Crystal record: CsIBr (C2/m)

CsIBr was built from CsBr2 (C2/m) by replacing 50% of the Br by I in an ordered pattern, then rearranging the I and Br atoms into a pattern of space group C2/m.

Method
HSE06: hybrid DFT (our DFT code), gave the structure
r2SCAN: meta-GGA DFT (our DFT code), relaxed for itself
MACE-MPA-0: machine-learned potential, relaxed for itself
MS-B86bl: meta-GGA DFT (VASP), at the HSE06 geometry

Computing times, on virtual CPUs of a shared Intel Xeon server
Method | k-points | One run
HSE06 (our DFT code) | 4×3×4 | 2.6 min on 6 CPUs
r2SCAN (our DFT code) | 4×3×4 | 4 min on 2 CPUs
MS-B86bl (VASP) | 4×3×4 | not given
HISS (our DFT code) | 2×2×2 | 2.5 min on 2 CPUs
MACE-MPA-0 | n/a | 1.7 s on 1 CPU
One run is the wall time to compute the 12-atom cell from scratch, at fixed geometry with those k-points, plus any analysis of its bands, orbitals and charges, which differs between methods.

Spin-orbit coupling is left out of the properties listed below, though the crystal holds I. The formation energy's elemental references include the Br2 molecule and the I2 molecule. MS-B86bl is a meta-GGA “made simple”, meant for molecules on metals. MS-B86bl typically makes a semiconductor's gap 0.8 eV too narrow.

Structure
The crystal is monoclinic, C2/m (No. 12), with a = 20.283 Å, b = 7.025 Å, c = 10.191 Å, β = 118.8°. Its sites are I 4i (0.1239, 0, 0.2762), 4i (0.6793, 0, 0.0152); Br 4i (0.4351, 0, 0.2807), 4i (0.2145, 0, 0.7004); Cs 4i (0.0855, 0, 0.8693), 4i (0.3441, 0, 0.5259).

Properties
Property | Method and value
Band gap (eV) | HSE06 gives 2.93, r2SCAN gives 2.10, MS-B86bl gives 2.36
Formation energy (eV/atom) | HSE06 gives −1.336, r2SCAN gives −1.470, MACE-MPA-0 gives −1.351
Volume per atom (Å³) | HSE06 gives 53.02, r2SCAN gives 51.46, MACE-MPA-0 gives 54.87
Bulk modulus (GPa) | MACE-MPA-0 gives 7

Stability
At 0 K, MACE-MPA-0 finds no imaginary vibration in a supercell of 24 atoms. In HSE06 another ordering, of space group C2/m, lies 31 meV/atom lower.